K4Pt2SeS3 (C2)

This crystal was modelled from K2PtSe2 (Immm) by replacing 75% of the Se by S in an ordered pattern.

How was it computed?
Our DFT code relaxed the cell in r2SCAN, with our DFT code's soft PAW datasets, plane waves to 500 eV, Gaussian smearing of 0.02 eV. That geometry also served for the hybrid HSE06 (our DFT code). A copy was also relaxed with PBEsol (our DFT code).

Computing times, on virtual CPUs of a shared AMD EPYC server
Method | k-points | One run
r2SCAN (our DFT code) | 5×5×4 | 1.7 min on 1 CPU
PBEsol (our DFT code) | 5×5×4 | 69 s on 1 CPU
r2SCAN+SOC (our DFT code) | 5×5×4 | 2 min on 2 CPUs
HISS (our DFT code) | 3×3×2 | 79 s on 1 CPU
HSE06 (our DFT code) | 3×3×2 | 65 s on 1 CPU
HSE06+BSE (VASP) | 5×5×4 | not given
One run is the wall time to compute the 10-atom cell from scratch, at fixed geometry with those k-points, plus any analysis of its bands, orbitals and charges, which differs between methods. The time of a method with +BSE in its name includes its semilocal bands and screening, but not the run whose gap it borrows.

Spin-orbit coupling is left out of the properties listed below, though the crystal holds Pt. The formation energy's elemental references include the S8 molecule.

What does the calculation predict?
Property | Method and value
Band gap (eV) | r2SCAN gives 1.39, HSE06 gives 2.25, PBEsol gives 1.06
Formation energy (eV/atom) | r2SCAN gives −1.117, PBEsol gives −0.953
Volume per atom (Å³) | r2SCAN gives 24.90, PBEsol gives 24.34
Mean static permittivity | r2SCAN gives 8.6, PBEsol gives 9.8

In r2SCAN the gap is indirect; the valence edge is mainly S p and Pt d. The hybrid HISS in our DFT code disagrees on the band gap, giving 2.83 eV. Excitons were added by the Bethe-Salpeter equation (HSE06+BSE, in VASP), on r2SCAN bands moved rigidly to the gap of HSE06. A supercell's folded zone can make an indirect gap and its exciton count as direct. In tests, such excitons' binding energies lay 10 to 90% above those of published calculations. The ions are held still. In a polar crystal their screening weakens the real binding, at times severalfold if it is well under 1 eV. In HSE06+BSE, the lowest direct exciton's binding energy is 1.06 eV. The binding energy counts from the smallest direct gap, and that exciton is dark or weak.

What is known of its stability?
At 0 K, r2SCAN finds no imaginary vibration at the zone centre. Its r2SCAN energy of mixing from K2PtSe2 and K2PtS2 in the Immm structure is +5 meV/atom.

Where are the atoms?
data_K4Pt2SeS3
_symmetry_space_group_name_H-M 'C2'
_symmetry_Int_Tables_number 5
_cell_length_a 10.168
_cell_length_b 7.188
_cell_length_c 7.305
_cell_angle_alpha 90
_cell_angle_beta 111.11
_cell_angle_gamma 90
loop_
_atom_site_label
_atom_site_fract_x
_atom_site_fract_y
_atom_site_fract_z
K1 0.3041 0.9928 0.1492
K2 0.1937 0.4969 0.3431
S1 0 0.2216 0
S2 0 0.2163 0.5
S3 0 0.7921 0
Se1 0 0.7769 0.5
Pt1 0.0003 0.0068 0.247